Relaxed structures: AgCu2AuSn2

Films of AgCu2AuSn2 with (010) faces were cut to different thicknesses. Each has the bulk's composition, and bare surfaces. Indices refer to the conventional cell of the ordered crystal (Cmcm). On the tetragonal axes of the simpler crystal in which Ag and Au aren't told apart, (010) is of the type {001}. The in-plane lattice was held at the bulk's, and all atoms relaxed.

AgCu2AuSn2 (Cmcm), relaxed in PBEsol:
{"group": "Cmcm", "cell": {"a": 5.792, "b": 12.62, "c": 5.838}, "sites": [["Ag", "4c", 0, 0.1189, 0.75], ["Au", "4c", 0, 0.3796, 0.75], ["Cu", "8d", 0.25, 0.25, 0], ["Sn", "4c", 0, 0.0992, 0.25], ["Sn", "4c", 0, 0.4024, 0.25]]}

The (010) surface of AgCu2AuSn2 (Cmcm), 6.3 Å film, relaxed in r2SCAN:
12
Lattice="5.9127 0 0 0 5.8419 0 0 0 16.8459" pbc="T T F"
Sn 4.435 0 6.582
Sn 1.478 2.921 6.584
Ag 1.478 0 6.72
Au 4.435 2.921 6.853
Cu 0 1.46 8.423
Cu 2.956 1.46 8.423
Cu 0 4.381 8.423
Cu 2.956 4.381 8.423
Au 1.478 0 9.993
Ag 4.435 2.921 10.126
Sn 4.435 0 10.261
Sn 1.478 2.921 10.264

The (010) surface of AgCu2AuSn2 (Cmcm), 6.3 Å film, relaxed in PBEsol:
12
Lattice="5.8377 0 0 0 5.7921 0 0 0 16.8459" pbc="T T F"
Sn 4.378 0 6.546
Sn 1.459 2.896 6.547
Ag 1.459 0 6.729
Au 4.378 2.896 6.824
Cu 0 1.448 8.423
Cu 2.919 1.448 8.423
Cu 0 4.344 8.423
Cu 2.919 4.344 8.423
Au 1.459 0 10.022
Ag 4.378 2.896 10.117
Sn 4.378 0 10.299
Sn 1.459 2.896 10.3

The (010) surface of AgCu2AuSn2 (Cmcm), 12.6 Å film, relaxed in r2SCAN:
24
Lattice="5.9127 0 0 0 5.8419 0 0 0 23.1561" pbc="T T F"
Ag 1.478 0 6.54
Sn 1.478 2.921 6.478
Sn 4.435 0 6.637
Au 4.435 2.921 7.091
Cu 0.177 1.389 8.428
Cu 2.779 1.389 8.428
Cu 0.177 4.453 8.428
Cu 2.779 4.453 8.428
Ag 4.435 2.921 10.005
Sn 4.435 0 10.105
Au 1.478 0 10.289
Sn 1.478 2.921 10.307
Sn 4.435 2.921 12.849
Au 4.435 0 12.867
Sn 1.478 0 13.052
Ag 1.478 2.921 13.151
Cu 3.134 1.389 14.728
Cu 5.735 1.389 14.728
Cu 3.134 4.453 14.728
Cu 5.735 4.453 14.728
Au 1.478 2.921 16.065
Sn 1.478 0 16.519
Ag 4.435 0 16.616
Sn 4.435 2.921 16.679

The (010) surface of AgCu2AuSn2 (Cmcm), 12.6 Å film, relaxed in PBEsol:
24
Lattice="5.8377 0 0 0 5.7921 0 0 0 23.1561" pbc="T T F"
Ag 1.459 0 6.549
Sn 1.459 2.896 6.456
Sn 4.378 0 6.615
Au 4.378 2.896 7.074
Cu 0.176 1.38 8.432
Cu 2.743 1.38 8.432
Cu 0.176 4.412 8.432
Cu 2.743 4.412 8.432
Ag 4.378 2.896 9.975
Sn 4.378 0 10.13
Au 1.459 0 10.29
Sn 1.459 2.896 10.359
Sn 4.378 2.896 12.797
Au 4.378 0 12.866
Sn 1.459 0 13.026
Ag 1.459 2.896 13.181
Cu 3.095 1.38 14.724
Cu 5.662 1.38 14.724
Cu 3.095 4.412 14.724
Cu 5.662 4.412 14.724
Au 1.459 2.896 16.082
Sn 1.459 0 16.541
Ag 4.378 0 16.607
Sn 4.378 2.896 16.7

The (010) surface of AgCu2AuSn2 (Cmcm), 18.9 Å film, relaxed in r2SCAN:
36
Lattice="5.9127 0 0 0 5.8419 0 0 0 29.4664" pbc="T T F"
Sn 4.435 0 6.417
Ag 1.478 0 6.479
Sn 1.478 2.921 6.532
Au 4.435 2.921 7.076
Cu 0.103 1.302 8.387
Cu 2.854 1.302 8.387
Cu 0.103 4.54 8.387
Cu 2.854 4.54 8.387
Ag 4.435 2.921 10.013
Sn 1.478 2.921 10.144
Au 1.478 0 10.264
Sn 4.435 0 10.269
Sn 4.435 2.921 12.873
Sn 1.478 0 12.976
Ag 1.478 2.921 13.006
Au 4.435 0 13.071
Cu 0 1.46 14.733
Cu 2.956 1.46 14.733
Cu 0 4.381 14.733
Cu 2.956 4.381 14.733
Au 1.478 2.921 16.395
Ag 4.435 0 16.46
Sn 4.435 2.921 16.49
Sn 1.478 0 16.593
Sn 1.478 2.921 19.198
Au 4.435 2.921 19.203
Sn 4.435 0 19.322
Ag 1.478 0 19.453
Cu 3.059 1.619 21.08
Cu 5.81 1.619 21.08
Cu 3.059 4.222 21.08
Cu 5.81 4.222 21.08
Au 1.478 0 22.391
Sn 4.435 0 22.934
Sn 1.478 2.921 23.049
Ag 4.435 2.921 22.987

The (010) surface of AgCu2AuSn2 (Cmcm), 18.9 Å film, relaxed in PBEsol:
36
Lattice="5.8377 0 0 0 5.7921 0 0 0 29.4664" pbc="T T F"
Sn 4.378 0 6.438
Ag 1.459 0 6.503
Sn 1.459 2.896 6.504
Au 4.378 2.896 7.056
Cu 0.112 1.306 8.401
Cu 2.807 1.306 8.401
Cu 0.112 4.486 8.401
Cu 2.807 4.486 8.401
Ag 4.378 2.896 9.978
Sn 1.459 2.896 10.223
Au 1.459 0 10.265
Sn 4.378 0 10.297
Sn 4.378 2.896 12.815
Sn 1.459 0 12.954
Ag 1.459 2.896 13.036
Au 4.378 0 13.077
Cu 0 1.448 14.733
Cu 2.919 1.448 14.733
Cu 0 4.344 14.733
Cu 2.919 4.344 14.733
Ag 4.378 0 16.431
Au 1.459 2.896 16.389
Sn 4.378 2.896 16.512
Sn 1.459 0 16.652
Sn 4.378 0 19.243
Sn 1.459 2.896 19.17
Au 4.378 2.896 19.201
Ag 1.459 0 19.489
Cu 3.031 1.59 21.066
Cu 5.726 1.59 21.066
Cu 3.031 4.202 21.066
Cu 5.726 4.202 21.066
Au 1.459 0 22.411
Sn 4.378 0 22.962
Sn 1.459 2.896 23.029
Ag 4.378 2.896 22.964
